Computed properties of Sc2N3 (P-3m1)

This crystal was derived from U2N3 (P-3m1) by replacing U by Sc.

How was it computed?
PBEsol: plane-wave DFT (our DFT code), gave the structure
HSE06: hybrid DFT (VASP), at the PBEsol geometry
r2SCAN+SOC: meta-GGA DFT (VASP), at the PBEsol geometry

Computing times, on virtual CPUs of a shared AMD EPYC server
Method | k-points | One run
PBEsol (our DFT code) | 12×12×7 | 16 s on 1 CPU
r2SCAN+SOC (VASP) | 12×12×7 | not given
r2SCAN (our DFT code) | 12×12×7 | 13 s on 1 CPU
OFR2 (VASP) | 12×12×7 | not given
HSE06 (VASP) | 10×10×6 | not given
One run is the wall time to compute the 5-atom cell from scratch, at fixed geometry with those k-points, plus any analysis of its bands, orbitals and charges, which differs between methods. HSE06 (VASP) takes its exact exchange from every second k-point along each axis.

A machine-learned potential finds that this structure, once disturbed, distorts and gains at least 659 meV per atom. Relaxed with PBEsol (VASP) in place of PBEsol (our DFT code), this cell has proportions that differ by 8%, so its geometry is uncertain. HSE06 tends to make a metal's bands too wide and its moments too large, so a GGA is often nearer to measurement. The density of states is a broadened average over interpolated bands, and can be 20% or more from the value at the Fermi level itself.

What does the calculation predict?
Property | Method and value
Formation energy (eV/atom) | PBEsol gives −0.610
Volume per atom (Å³) | PBEsol gives 11.34
Density of states at E_F (states/eV per atom) | PBEsol gives 0.94, HSE06 gives 0.42, r2SCAN+SOC gives 0.86
Highest phonon at Γ (cm⁻¹) | PBEsol gives 473

It has no band gap in PBEsol, and the states at the Fermi level are mainly N p. It has none in HSE06 either. In VASP, PBEsol gives a density of states at E_F of 0.85 states/eV per atom. LDA in our DFT code disagrees on the formation energy, giving −0.825 eV/atom.

What is known of its stability?
At 0 K, PBEsol finds it unstable, with imaginary vibration at the zone centre (down to 97i cm⁻¹).

Where are the atoms?
data_Sc2N3
_symmetry_space_group_name_H-M 'P-3m1'
_symmetry_Int_Tables_number 164
_cell_length_a 3.463
_cell_length_b 3.463
_cell_length_c 5.456
_cell_angle_alpha 90
_cell_angle_beta 90
_cell_angle_gamma 120
loop_
_atom_site_label
_atom_site_fract_x
_atom_site_fract_y
_atom_site_fract_z
N1 0 0 0
N2 0.6667 0.3333 0.3454
Sc1 0.3333 0.6667 0.2352